Relaxed structures: ZrPt2NiGe4

In ZrPt2NiGe4, every Pt atom was replaced by Co or Pd. Each began in the structure of ZrPt2NiGe4, and the atoms and the lattice relaxed within its symmetry.

ZrPt2NiGe4 (Pm), relaxed in r2SCAN (VASP):
{"group": "Pm", "cell": {"a": 5.702, "b": 3.821, "c": 6.237, "beta": 90.43}, "sites": [["Ge", "1a", 0.1767, 0, 0.3835], ["Ge", "1a", 0.7443, 0, 0.1192], ["Ge", "1b", 0.2594, 0.5, 0.9304], ["Ge", "1b", 0.8301, 0.5, 0.5689], ["Ni", "1b", 0.9923, 0.5, 0.2208], ["Pt", "1a", 0.9976, 0, 0.7816], ["Pt", "1b", 0.4974, 0.5, 0.2929], ["Zr", "1a", 0.5022, 0, 0.7028]]}

ZrCo2NiGe4 (Pm), relaxed in r2SCAN (VASP):
{"group": "Pm", "cell": {"a": 5.178, "b": 3.728, "c": 6.149, "beta": 91.37}, "sites": [["Co", "1a", 0.829, 0, 0.009], ["Co", "1b", 0.2674, 0.5, 0.5233], ["Ge", "1a", 0.1562, 0, 0.7228], ["Ge", "1a", 0.3592, 0, 0.1658], ["Ge", "1b", 0.6114, 0.5, 0.8494], ["Ge", "1b", 0.9163, 0.5, 0.2559], ["Ni", "1b", 0.1733, 0.5, 0.9569], ["Zr", "1a", 0.6872, 0, 0.5168]]}

ZrCo2NiGe4 (Pm), relaxed in PBE (CP2K):
{"group": "Pm", "cell": {"a": 5.171, "b": 3.8, "c": 6.23, "beta": 91.03}, "sites": [["Co", "1a", 0.8316, 0, 0.0128], ["Co", "1b", 0.2677, 0.5, 0.5192], ["Ge", "1a", 0.161, 0, 0.7218], ["Ge", "1a", 0.3533, 0, 0.1707], ["Ge", "1b", 0.6189, 0.5, 0.8464], ["Ge", "1b", 0.909, 0.5, 0.2569], ["Ni", "1b", 0.1711, 0.5, 0.9539], ["Zr", "1a", 0.6874, 0, 0.5183]]}

ZrPd2NiGe4 (Pm), relaxed in r2SCAN (VASP) (doubtful: it relaxed to a cell whose proportions differ from the given one's by over 8%):
{"group": "Pm", "cell": {"a": 5.993, "b": 3.734, "c": 6.025, "beta": 91.01}, "sites": [["Ge", "1a", 0.1316, 0, 0.749], ["Ge", "1a", 0.3941, 0, 0.1765], ["Ge", "1b", 0.5601, 0.5, 0.8223], ["Ge", "1b", 0.9172, 0.5, 0.2542], ["Ni", "1b", 0.2094, 0.5, 0.9987], ["Pd", "1a", 0.7937, 0, 0.9953], ["Pd", "1b", 0.2762, 0.5, 0.4939], ["Zr", "1a", 0.7177, 0, 0.51]]}

ZrPd2NiGe4 (Pm), relaxed in PBE (CP2K):
{"group": "Pm", "cell": {"a": 5.768, "b": 3.774, "c": 6.315, "beta": 90.8}, "sites": [["Ge", "1a", 0.1497, 0, 0.7441], ["Ge", "1a", 0.3895, 0, 0.1814], ["Ge", "1b", 0.5676, 0.5, 0.8201], ["Ge", "1b", 0.8978, 0.5, 0.2551], ["Ni", "1b", 0.1993, 0.5, 0.9996], ["Pd", "1a", 0.8091, 0, 0.997], ["Pd", "1b", 0.2668, 0.5, 0.4871], ["Zr", "1a", 0.7201, 0, 0.5155]]}

ZrCo2NiGe4 (Pm), held on the lattice of ZrPt2NiGe4, relaxed in PBEsol (VASP):
{"group": "Pm", "cell": {"a": 5.793, "b": 3.763, "c": 6.044, "beta": 91.27}, "sites": [["Co", "1a", 0.963, 0, 0.8408], ["Co", "1b", 0.5306, 0.5, 0.3408], ["Ge", "1a", 0.211, 0, 0.3055], ["Ge", "1a", 0.6981, 0, 0.1387], ["Ge", "1b", 0.2385, 0.5, 0.9039], ["Ge", "1b", 0.8723, 0.5, 0.5938], ["Ni", "1b", 0.9714, 0.5, 0.1981], ["Zr", "1a", 0.5153, 0, 0.6784]]}

ZrCo2NiGe4 (Pm), held on the lattice of ZrPt2NiGe4, relaxed in r2SCAN (VASP):
{"group": "Pm", "cell": {"a": 5.703, "b": 3.822, "c": 6.235, "beta": 90.43}, "sites": [["Co", "1a", 0.9453, 0, 0.8317], ["Co", "1b", 0.5305, 0.5, 0.3382], ["Ge", "1a", 0.2565, 0, 0.2834], ["Ge", "1a", 0.7161, 0, 0.143], ["Ge", "1b", 0.2069, 0.5, 0.8904], ["Ge", "1b", 0.8529, 0.5, 0.5961], ["Ni", "1b", 0.9929, 0.5, 0.2212], ["Zr", "1a", 0.4991, 0, 0.696]]}

ZrCo2NiGe4 (Pm), held on the lattice of ZrPt2NiGe4, relaxed in PBE (CP2K):
{"group": "Pm", "cell": {"a": 5.831, "b": 3.838, "c": 6.183, "beta": 90.97}, "sites": [["Co", "1a", 0.9616, 0, 0.8345], ["Co", "1b", 0.5296, 0.5, 0.341], ["Ge", "1a", 0.2094, 0, 0.3153], ["Ge", "1a", 0.6983, 0, 0.1353], ["Ge", "1b", 0.2393, 0.5, 0.9033], ["Ge", "1b", 0.8709, 0.5, 0.5924], ["Ni", "1b", 0.9749, 0.5, 0.1994], ["Zr", "1a", 0.5159, 0, 0.6788]]}
